Trigonal Y2GaAl3N6 from first principles

Y2GaAl3N6 was derived from Sc2GaAl3N6 (P3m1; itself made from ScN by substitution) by replacing Sc by Y.

Method
VASP relaxed the cell in LDA, with PBE PAW potentials (N, Al, Ga_d, Y_sv), a 520 eV cutoff, Gaussian smearing of 0.02 eV. That geometry also served for the hybrid HSE03 (VASP). A copy was also relaxed with the machine-learned potential PET-OMAD-S+D3(BJ).

Computing times, on virtual CPUs of a shared server
Method | k-points | Work | Runs | Total CPU time
LDA (VASP) | 11×11×2 | 4 cells of 12 atoms, relaxed, some with phonons, elastic constants and permittivity | 168 | 10 h
rSCAN (VASP) | 11×11×2 | 4 cells of 12 atoms, fixed geometry | 20 | 50 min
HSE03 (VASP) | 6×6×1 | 4 cells of 12 atoms, fixed geometry | 4 | 1.9 h
PET-OMAD-S+D3(BJ) | n/a | 4 cells of 12 atoms, relaxed, some with phonons and elastic constants | 267 | 5.8 min
This crystal was computed as one of a series. A total includes any relaxation, mostly from another method's geometry, and further runs for band edges, spin states, other properties or references, whose cells and meshes can differ.

Properties
Property | Method and value
Band gap (eV) | LDA gives 0.51, HSE03 gives 1.42
Formation energy (eV/atom) | LDA gives −1.359, PET-OMAD-S+D3(BJ) gives −1.272
Volume per atom (Å³) | LDA gives 10.25, PET-OMAD-S+D3(BJ) gives 10.20
Bulk modulus (GPa) | LDA gives 220, PET-OMAD-S+D3(BJ) gives 210
Harmonic-mean electron mass (m_e) | LDA gives 0.407
Harmonic-mean hole mass (m_e) | LDA gives 0.55

In LDA the gap is indirect; the valence edge is mainly N p; the conduction edge is mainly Y d.

Stability
At 0 K, LDA finds no imaginary vibration at the zone centre.

Structure
The crystal is trigonal, P3m1 (No. 156), with a = 3.084 Å, c = 14.931 Å. Its sites are N 1c (2/3, 1/3, 0.0920), 1a (0, 0, 0.2403), 1b (1/3, 2/3, 0.4349), 1c (2/3, 1/3, 0.5938), 1a (0, 0, 0.7453), 1b (1/3, 2/3, 0.8958); Al 1b (1/3, 2/3, 0.1656), 1b (1/3, 2/3, 0.6681), 1c (2/3, 1/3, 0.8216); Y 1a (0, 0, 0.9934), 1c (2/3, 1/3, 0.3378); Ga 1a (0, 0, 0.5113).